Relaxed structures: Hf3SnO8

In Hf3SnO8, one Hf atom in 6 (site 1 of 3) was replaced by V, Zr or Ta. All runs used one cell of 24 atoms, in which the atoms and the lattice relaxed.

Hf3SnO8 (P2), relaxed in r2SCAN:
{"group": "P2", "cell": {"a": 4.883, "b": 5.728, "c": 5.217, "beta": 90.5}, "sites": [["Hf", "1a", 0, 0.5029, 0], ["Hf", "1c", 0.5, 0.003, 0], ["Hf", "1d", 0.5, 0.6454, 0.5], ["O", "2e", 0.2249, 0.2135, 0.1751], ["O", "2e", 0.2271, 0.4255, 0.6749], ["O", "2e", 0.269, 0.9268, 0.671], ["O", "2e", 0.2791, 0.7144, 0.17], ["Sn", "1b", 0, 0.1503, 0.5]]}

Hf3SnO8 (P2), relaxed in r2SCAN+D3(BJ):
{"group": "P2", "cell": {"a": 4.879, "b": 5.706, "c": 5.202, "beta": 90.54}, "sites": [["Hf", "1a", 0, 0.0044, 0], ["Hf", "1b", 0, 0.644, 0.5], ["Hf", "1c", 0.5, 0.5043, 0], ["O", "2e", 0.2211, 0.7157, 0.8294], ["O", "2e", 0.2317, 0.9255, 0.3283], ["O", "2e", 0.2724, 0.4242, 0.3241], ["O", "2e", 0.2746, 0.2147, 0.824], ["Sn", "1d", 0.5, 0.1493, 0.5]]}

V substituting for Hf (site 1 of 3) in Hf3SnO8 (P2), 1 in 6, spin-polarized, relaxed in r2SCAN:
24
Lattice="-4.8151 0 -5.2225 4.8148 0 -5.1598 4.8149 -5.7008 0.0313" pbc="T T T"
O 3.576 -4.612 -9.531
O 1.359 -3.304 -8.682
O 1.075 -0.347 -8.723
Hf 0.012 -1.979 -7.87
Sn 2.407 -4.869 -7.771
O 3.456 -3.304 -6.86
O -1.131 -0.434 -6.892
O 1.068 -1.641 -6.12
O 1.239 -4.612 -6.011
O 6.134 -4.468 -6.041
V 0 -5.698 -5.191
Hf -2.375 -2.824 -5.24
Hf 0 -0.01 -5.191
Hf 2.375 -2.824 -5.142
O 3.757 -1.599 -4.355
O 3.496 -4.468 -4.279
O -1.069 -1.641 -4.263
O 1.131 -0.434 -3.49
O 1.314 -3.228 -3.439
Sn 2.407 -4.833 -2.58
Hf -0.012 -1.979 -2.512
O 3.501 -3.228 -1.721
O -1.075 -0.347 -1.659
O 1.058 -1.599 -0.805

V substituting for Hf (site 1 of 3) in Hf3SnO8 (P2), 1 in 6, spin-polarized, relaxed in PBEsol:
24
Lattice="-4.8197 0 -5.2087 4.8135 0 -5.1408 4.8166 -5.6896 0.034" pbc="T T T"
O 3.574 -4.596 -9.508
O 1.353 -3.298 -8.661
O 1.059 -0.353 -8.709
Hf 0.004 -1.983 -7.851
Sn 2.404 -4.865 -7.745
O -1.136 -0.446 -6.865
O 3.455 -3.298 -6.829
O 1.065 -1.631 -6.111
O 1.233 -4.596 -5.982
O 6.131 -4.45 -6.01
V -0.003 -5.688 -5.175
Hf -2.373 -2.808 -5.225
Hf -0.003 -0.008 -5.175
Hf 2.367 -2.808 -5.125
O 3.496 -4.45 -4.271
O 3.753 -1.588 -4.341
O -1.071 -1.631 -4.238
O 1.13 -0.446 -3.485
O 1.309 -3.226 -3.43
Sn 2.407 -4.836 -2.57
Hf -0.01 -1.983 -2.498
O 3.504 -3.226 -1.71
O -1.065 -0.353 -1.64
O 1.06 -1.588 -0.8

V substituting for Hf (site 1 of 3) in Hf3SnO8 (P2), 1 in 6, spin-polarized, relaxed in r2SCAN+D3(BJ):
24
Lattice="-4.8093 0 -5.209 4.8085 0 -5.146 4.8089 -5.6817 0.0315" pbc="T T T"
O 3.57 -4.592 -9.504
O 1.355 -3.298 -8.661
O 1.073 -0.349 -8.702
Hf 0.01 -1.978 -7.851
Sn 2.404 -4.857 -7.751
O -1.135 -0.44 -6.87
O 3.453 -3.298 -6.84
O 1.068 -1.63 -6.108
O 1.237 -4.592 -5.997
O 6.122 -4.446 -6.028
V 0 -5.677 -5.178
Hf -2.37 -2.81 -5.226
Hf 0 -0.005 -5.178
Hf 2.369 -2.81 -5.13
O 3.495 -4.446 -4.264
O 3.751 -1.587 -4.343
O -1.069 -1.63 -4.247
O 1.134 -0.44 -3.485
O 1.31 -3.223 -3.432
Sn 2.404 -4.822 -2.573
Hf -0.011 -1.978 -2.504
O 3.498 -3.223 -1.714
O -1.074 -0.349 -1.653
O 1.057 -1.587 -0.803

Zr substituting for Hf (site 1 of 3) in Hf3SnO8 (P2), 1 in 6, relaxed in r2SCAN:
24
Lattice="-4.848 0 -5.208 4.9402 0 -5.231 4.8941 -5.7248 -0.0115" pbc="T T T"
O 3.621 -4.495 -9.522
O 1.409 -3.289 -8.748
O 1.212 -0.429 -8.717
Sn 2.516 -4.866 -7.835
Hf 0.07 -2.034 -7.826
O 3.623 -3.289 -6.922
O -1.067 -0.42 -6.935
O 1.411 -4.495 -6.148
O 6.296 -4.504 -6.149
O 1.134 -1.635 -6.104
Zr 0.046 -5.682 -5.219
Hf 4.94 -5.705 -5.231
Hf -2.409 -2.84 -5.213
Hf 2.501 -2.84 -5.226
O 3.584 -4.504 -4.313
O -1.042 -1.635 -4.335
O 3.848 -1.637 -4.331
O 1.363 -3.297 -3.536
O 1.159 -0.42 -3.504
Sn 2.47 -4.864 -2.615
Hf 0.022 -2.034 -2.613
O 3.577 -3.297 -1.695
O -1.119 -0.429 -1.722
O 1.092 -1.637 -0.9

Zr substituting for Hf (site 1 of 3) in Hf3SnO8 (P2), 1 in 6, relaxed in PBEsol:
24
Lattice="-4.8531 0 -5.1894 4.9453 0 -5.2123 4.8992 -5.7045 -0.0114" pbc="T T T"
O 3.629 -4.471 -9.491
O 1.408 -3.283 -8.727
O 1.21 -0.441 -8.694
Sn 2.519 -4.86 -7.807
Hf 0.069 -2.038 -7.8
O 3.629 -3.283 -6.887
O -1.067 -0.434 -6.904
O 1.409 -4.471 -6.123
O 6.3 -4.477 -6.126
O 1.133 -1.62 -6.089
Zr 0.046 -5.655 -5.201
Hf 4.945 -5.677 -5.212
Hf -2.41 -2.815 -5.195
Hf 2.502 -2.815 -5.207
O 3.591 -4.477 -4.299
O -1.041 -1.62 -4.313
O 3.854 -1.62 -4.312
O 1.361 -3.291 -3.533
O 1.159 -0.434 -3.498
Sn 2.473 -4.858 -2.606
Hf 0.023 -2.038 -2.602
O 3.584 -3.291 -1.679
O -1.118 -0.441 -1.708
O 1.092 -1.62 -0.9

Zr substituting for Hf (site 1 of 3) in Hf3SnO8 (P2), 1 in 6, relaxed in r2SCAN+D3(BJ):
24
Lattice="-4.8429 0 -5.1905 4.939 0 -5.2172 4.891 -5.7013 -0.0133" pbc="T T T"
O 3.625 -4.469 -9.49
O 1.409 -3.284 -8.728
O 1.218 -0.436 -8.695
Sn 2.518 -4.853 -7.812
Hf 0.073 -2.034 -7.803
O 3.626 -3.284 -6.897
O -1.068 -0.427 -6.91
O 1.41 -4.469 -6.135
O 6.292 -4.478 -6.138
O 1.136 -1.621 -6.09
Hf 4.939 -5.673 -5.217
Zr 0.048 -5.649 -5.204
Hf -2.405 -2.82 -5.197
Hf 2.501 -2.82 -5.211
O 3.586 -4.478 -4.296
O -1.04 -1.621 -4.318
O 3.846 -1.621 -4.316
O 1.36 -3.292 -3.532
O 1.164 -0.427 -3.498
Sn 2.47 -4.851 -2.609
Hf 0.023 -2.034 -2.605
O 3.579 -3.292 -1.685
O -1.122 -0.436 -1.712
O 1.093 -1.621 -0.901

Ta substituting for Hf (site 1 of 3) in Hf3SnO8 (P2), 1 in 6, relaxed in r2SCAN:
24
Lattice="-4.8879 0 -5.2853 4.8619 0 -5.2011 4.8749 -5.7481 0.0421" pbc="T T T"
O 3.567 -4.586 -9.594
O 1.037 -0.451 -8.884
O 1.345 -3.301 -8.723
Hf -0.027 -2.033 -7.873
Sn 2.418 -4.889 -7.844
O 3.491 -3.301 -6.965
O -1.133 -0.398 -6.983
O 1.076 -1.643 -6.177
O 1.269 -4.586 -6.094
O 6.184 -4.471 -6.018
Hf -2.454 -2.853 -5.271
Hf 2.428 -2.853 -5.216
Hf -0.013 -0.001 -5.243
Ta 4.862 -0.025 -5.201
O 3.54 -4.471 -4.384
O -1.102 -1.643 -4.309
O 3.761 -1.627 -4.329
O 1.318 -3.263 -3.528
O 1.107 -0.398 -3.504
Sn 2.431 -4.901 -2.601
Hf 0.002 -2.033 -2.613
O 3.544 -3.263 -1.673
O -1.063 -0.451 -1.602
O 1.101 -1.627 -0.872

Ta substituting for Hf (site 1 of 3) in Hf3SnO8 (P2), 1 in 6, relaxed in PBEsol:
24
Lattice="-4.8984 0 -5.2704 4.8665 0 -5.1809 4.8825 -5.7315 0.0448" pbc="T T T"
O 3.571 -4.561 -9.568
O 1.031 -0.462 -8.859
O 1.343 -3.293 -8.702
Sn 2.417 -4.885 -7.816
Hf -0.03 -2.037 -7.848
O -1.137 -0.412 -6.951
O 3.492 -3.293 -6.931
O 1.077 -1.63 -6.165
O 1.263 -4.561 -6.064
O 6.191 -4.45 -5.985
Hf -2.46 -2.83 -5.259
Hf 4.866 -5.728 -5.181
Hf 2.428 -2.83 -5.192
Ta 4.866 -0.022 -5.181
O 3.542 -4.45 -4.377
O -1.109 -1.63 -4.286
O 3.767 -1.614 -4.306
O 1.317 -3.257 -3.519
O 1.105 -0.412 -3.5
Sn 2.433 -4.9 -2.59
Hf -0.002 -2.037 -2.604
O 3.55 -3.257 -1.661
O -1.063 -0.462 -1.592
O 1.1 -1.614 -0.875

Ta substituting for Hf (site 1 of 3) in Hf3SnO8 (P2), 1 in 6, relaxed in r2SCAN+D3(BJ):
24
Lattice="-4.8788 0 -5.2714 4.8541 0 -5.1885 4.8665 -5.732 0.0414" pbc="T T T"
O 3.562 -4.568 -9.568
O 1.041 -0.451 -8.863
O 1.342 -3.294 -8.703
Hf -0.028 -2.03 -7.854
Sn 2.415 -4.878 -7.824
O -1.131 -0.401 -6.965
O 3.488 -3.294 -6.946
O 1.077 -1.633 -6.164
O 1.267 -4.568 -6.08
O 6.172 -4.455 -6.006
Hf -2.448 -2.844 -5.256
Hf 4.854 -5.731 -5.189
Hf 2.423 -2.844 -5.204
Ta 4.854 -0.025 -5.189
O 3.537 -4.455 -4.371
O -1.102 -1.633 -4.296
O 3.753 -1.617 -4.317
O 1.314 -3.26 -3.522
O 1.107 -0.401 -3.495
Sn 2.427 -4.892 -2.594
Hf 0.003 -2.03 -2.606
O 3.54 -3.26 -1.667
O -1.065 -0.451 -1.597
O 1.101 -1.617 -0.871
